Crystal record: Ba2PdCuAl6 (R-3m)

The starting structure is a calculated one from the Alexandria database (agm004930025).

Structure relaxed by r2SCAN in our DFT code. Relaxed separately: PBEsol (our DFT code) and the machine-learned potential PET-OMat-S.

Computing times, on virtual CPUs of a shared AMD EPYC server
Method | k-points | One run
r2SCAN (our DFT code) | 6×6×6 | 64 s on 1 CPU
r2SCAN (GPAW) | 6×6×6 | not given
PBEsol (our DFT code) | 6×6×6 | 23 s on 1 CPU
r2SCAN+rVV10+SOC (our DFT code) | 6×6×6 | 45 s on 2 CPUs
OFR2 (VASP) | 6×6×6 | not given
HSE06 (our DFT code) | 6×6×6 | 38 s on 6 CPUs
HISS (our DFT code) | 6×6×6 | 43 s on 6 CPUs
PET-OMat-S | n/a | under 1 s on 1 CPU
One run is the wall time to compute the 10-atom cell from scratch, at fixed geometry with those k-points, plus any analysis of its bands, orbitals and charges, which differs between methods.

The density of states is a broadened average over interpolated bands, and can be 20% or more from the value at the Fermi level itself.

data_Ba2PdCuAl6
_symmetry_space_group_name_H-M 'R-3m'
_symmetry_Int_Tables_number 166
_cell_length_a 6.631
_cell_length_b 6.631
_cell_length_c 17.929
_cell_angle_alpha 90
_cell_angle_beta 90
_cell_angle_gamma 120
loop_
_atom_site_label
_atom_site_fract_x
_atom_site_fract_y
_atom_site_fract_z
Al1 0.2019 0.4039 0.0488
Cu1 0 0 0.5
Pd1 0 0 0
Ba1 0 0 0.2023

Formation energy (eV/atom): r2SCAN gives −0.386, PBEsol gives −0.349, PET-OMat-S gives −0.341
Volume per atom (Å³): r2SCAN gives 22.76, PBEsol gives 22.21, PET-OMat-S gives 22.99
Bulk modulus (GPa): PBEsol gives 64, PET-OMat-S gives 61
Density of states at E_F (states/eV per atom): r2SCAN gives 0.27, PBEsol gives 0.31
Shear modulus (GPa): PBEsol gives 39, PET-OMat-S gives 26
Debye temperature from elasticity (K): PBEsol gives 347, PET-OMat-S gives 287
Highest phonon at Γ (cm⁻¹): PBEsol gives 443, PET-OMat-S gives 423

It has no band gap in r2SCAN. It has none in HSE06 or HISS either.

At 0 K, PBEsol finds no imaginary vibration at the zone centre.